Computed properties of Sc2NiAl4Si2 (I4/mmm)

The starting structure is a calculated one, made by putting other elements into a structure from the Materials Project or the Crystallography Open Database and relaxing it with the learned potential PET-OMat.

Method
r2SCAN: meta-GGA DFT (our DFT code), gave the structure
PBEsol: plane-wave DFT (our DFT code), relaxed for itself
SevenNet-0: machine-learned potential, relaxed for itself

Computing times, on virtual CPUs of a shared AMD EPYC server
Method | k-points | One run
r2SCAN (our DFT code) | 8×8×8 | 42 s on 1 CPU
r2SCAN (VASP) | 8×8×8 | not given
PBEsol (our DFT code) | 8×8×8 | 26 s on 1 CPU
r2SCAN (our DFT code, second run) | 8×8×8 | 93 s on 1 CPU
HSE06 (our DFT code) | 8×8×8 | 38 s on 8 CPUs
SevenNet-0 | n/a | under 1 s on 1 CPU
One run is the wall time to compute the 9-atom cell from scratch, at fixed geometry with those k-points, plus any analysis of its bands, orbitals and charges, which differs between methods.

The properties listed below are for a state with no moment on Ni. The density of states is a broadened average over interpolated bands, and can be 20% or more from the value at the Fermi level itself.

Structure
{"space_group": "I4/mmm (No. 139)", "abc_angstrom": [3.992, 3.992, 18.585], "angles": [90, 90, 90], "sites": [["Al", "8g", 0, 0.5, 0.0711], ["Si", "4e", 0, 0, 0.3339], ["Sc", "4e", 0, 0, 0.1881], ["Ni", "2a", 0, 0, 0]]}

Properties
Property | Method and value
Formation energy (eV/atom) | r2SCAN gives −0.606, PBEsol gives −0.598, SevenNet-0 gives −0.617
Volume per atom (Å³) | r2SCAN gives 16.45, PBEsol gives 16.24, SevenNet-0 gives 16.58
Bulk modulus (GPa) | PBEsol gives 108, SevenNet-0 gives 107
Density of states at E_F (states/eV per atom) | r2SCAN gives 0.34, PBEsol gives 0.35
Shear modulus (GPa) | PBEsol gives 65, SevenNet-0 gives 29
Debye temperature from elasticity (K) | PBEsol gives 556, SevenNet-0 gives 383
Highest phonon at Γ (cm⁻¹) | PBEsol gives 403, SevenNet-0 gives 327

It has no band gap in r2SCAN. It has none in HSE06 either.

Stability
At 0 K, PBEsol finds no imaginary vibration at the zone centre.